Relaxed structures: Cd4Zn2S3Se3

In Cd4Zn2S3Se3, every Cd atom was replaced by Mg, Hg or Pb. Each began in the structure of Cd4Zn2S3Se3, and the atoms and the lattice relaxed within its symmetry.

Cd4Zn2S3Se3 (P3m1), relaxed in PBEsol (our DFT code):
{"group": "P3m1", "cell": {"a": 4.087, "c": 20.277}, "sites": [["Cd", "1a", 0, 0, 0.1617], ["Cd", "1a", 0, 0, 0.8343], ["Cd", "1c", "2/3", "1/3", 0.3429], ["Cd", "1c", "2/3", "1/3", 0.667], ["S", "1a", 0, 0, 0.6243], ["S", "1a", 0, 0, 0.9588], ["S", "1c", "2/3", "1/3", 0.791], ["Se", "1a", 0, 0, 0.2904], ["Se", "1c", "2/3", "1/3", 0.1098], ["Se", "1c", "2/3", "1/3", 0.4721], ["Zn", "1a", 0, 0, 0.51], ["Zn", "1c", "2/3", "1/3", 0.9895]]}

Cd4Zn2S3Se3 (P3m1), relaxed in r2SCAN (our DFT code):
{"group": "P3m1", "cell": {"a": 4.12, "c": 20.443}, "sites": [["Cd", "1a", 0, 0, 0.1616], ["Cd", "1a", 0, 0, 0.8344], ["Cd", "1c", "2/3", "1/3", 0.3428], ["Cd", "1c", "2/3", "1/3", 0.6668], ["S", "1a", 0, 0, 0.624], ["S", "1a", 0, 0, 0.9589], ["S", "1c", "2/3", "1/3", 0.7909], ["Se", "1a", 0, 0, 0.2904], ["Se", "1c", "2/3", "1/3", 0.1098], ["Se", "1c", "2/3", "1/3", 0.4721], ["Zn", "1a", 0, 0, 0.51], ["Zn", "1c", "2/3", "1/3", 0.99]]}

Cd4Zn2S3Se3 (P3m1), relaxed in LDA (CP2K):
{"group": "P3m1", "cell": {"a": 4.056, "c": 20.184}, "sites": [["Cd", "1a", 0, 0, 0.162], ["Cd", "1a", 0, 0, 0.8351], ["Cd", "1c", "2/3", "1/3", 0.3429], ["Cd", "1c", "2/3", "1/3", 0.6669], ["S", "1a", 0, 0, 0.6232], ["S", "1a", 0, 0, 0.9597], ["S", "1c", "2/3", "1/3", 0.791], ["Se", "1a", 0, 0, 0.2903], ["Se", "1c", "2/3", "1/3", 0.1098], ["Se", "1c", "2/3", "1/3", 0.4718], ["Zn", "1a", 0, 0, 0.5091], ["Zn", "1c", "2/3", "1/3", 0.9899]]}

Mg4Zn2S3Se3 (P3m1), relaxed in r2SCAN (our DFT code):
{"group": "P3m1", "cell": {"a": 4.042, "c": 19.789}, "sites": [["Mg", "1a", 0, 0, 0.1609], ["Mg", "1a", 0, 0, 0.831], ["Mg", "1c", "2/3", "1/3", 0.3393], ["Mg", "1c", "2/3", "1/3", 0.6679], ["S", "1a", 0, 0, 0.6297], ["S", "1a", 0, 0, 0.9553], ["S", "1c", "2/3", "1/3", 0.7918], ["Se", "1a", 0, 0, 0.2911], ["Se", "1c", "2/3", "1/3", 0.1136], ["Se", "1c", "2/3", "1/3", 0.47], ["Zn", "1a", 0, 0, 0.5118], ["Zn", "1c", "2/3", "1/3", 0.9894]]}

Pb4Zn2S3Se3 (P3m1), unstable to distortion according to a learned potential, relaxed in r2SCAN (our DFT code):
{"group": "P3m1", "cell": {"a": 4.017, "c": 26.198}, "sites": [["Pb", "1a", 0, 0, 0.1557], ["Pb", "1a", 0, 0, 0.8436], ["Pb", "1c", "2/3", "1/3", 0.3492], ["Pb", "1c", "2/3", "1/3", 0.6601], ["S", "1a", 0, 0, 0.6058], ["S", "1a", 0, 0, 0.9758], ["S", "1c", "2/3", "1/3", 0.7887], ["Se", "1a", 0, 0, 0.2881], ["Se", "1c", "2/3", "1/3", 0.0952], ["Se", "1c", "2/3", "1/3", 0.4844], ["Zn", "1a", 0, 0, 0.5108], ["Zn", "1c", "2/3", "1/3", 0.9941]]}

Pb4Zn2S3Se3 (P3m1), unstable to distortion according to a learned potential, relaxed in LDA (CP2K):
{"group": "P3m1", "cell": {"a": 3.921, "c": 25.41}, "sites": [["Pb", "1a", 0, 0, 0.1572], ["Pb", "1a", 0, 0, 0.8442], ["Pb", "1c", "2/3", "1/3", 0.3498], ["Pb", "1c", "2/3", "1/3", 0.6622], ["S", "1a", 0, 0, 0.6059], ["S", "1a", 0, 0, 0.9744], ["S", "1c", "2/3", "1/3", 0.7876], ["Se", "1a", 0, 0, 0.2873], ["Se", "1c", "2/3", "1/3", 0.0953], ["Se", "1c", "2/3", "1/3", 0.4823], ["Zn", "1a", 0, 0, 0.5116], ["Zn", "1c", "2/3", "1/3", 0.994]]}

Mg4Zn2S3Se3 (P3m1), held on the lattice of Cd4Zn2S3Se3, relaxed in PBEsol (our DFT code):
{"group": "P3m1", "cell": {"a": 4.087, "c": 20.277}, "sites": [["Mg", "1a", 0, 0, 0.1607], ["Mg", "1a", 0, 0, 0.8315], ["Mg", "1c", "2/3", "1/3", 0.3401], ["Mg", "1c", "2/3", "1/3", 0.6679], ["S", "1a", 0, 0, 0.6288], ["S", "1a", 0, 0, 0.9554], ["S", "1c", "2/3", "1/3", 0.7912], ["Se", "1a", 0, 0, 0.2908], ["Se", "1c", "2/3", "1/3", 0.1124], ["Se", "1c", "2/3", "1/3", 0.4708], ["Zn", "1a", 0, 0, 0.5125], ["Zn", "1c", "2/3", "1/3", 0.9897]]}

Mg4Zn2S3Se3 (P3m1), held on the lattice of Cd4Zn2S3Se3, relaxed in r2SCAN (our DFT code):
{"group": "P3m1", "cell": {"a": 4.12, "c": 20.444}, "sites": [["Mg", "1a", 0, 0, 0.1608], ["Mg", "1a", 0, 0, 0.8314], ["Mg", "1c", "2/3", "1/3", 0.3394], ["Mg", "1c", "2/3", "1/3", 0.6679], ["S", "1a", 0, 0, 0.6289], ["S", "1a", 0, 0, 0.9551], ["S", "1c", "2/3", "1/3", 0.7912], ["Se", "1a", 0, 0, 0.2909], ["Se", "1c", "2/3", "1/3", 0.1134], ["Se", "1c", "2/3", "1/3", 0.47], ["Zn", "1a", 0, 0, 0.5122], ["Zn", "1c", "2/3", "1/3", 0.9904]]}
